Relaxed structures: H4MnO2Cl2

In H4MnO2Cl2, a fraction x of the Cl atoms was replaced by Br. Every composition used one cell of 9 atoms with 2 of these sites, and the atoms and the lattice relaxed.

H4MnO2Br2 (C2/m), spin-polarized, relaxed in PBE (GPAW):
{"group": "C2/m", "cell": {"a": 8.541, "b": 8.991, "c": 3.945, "beta": 105.6}, "sites": [["Br", "4i", 0.2301, 0, 0.6221], ["H", "8j", 0.0868, 0.3036, 0.137], ["Mn", "2a", 0, 0, 0], ["O", "4g", 0, 0.2382, 0]]}
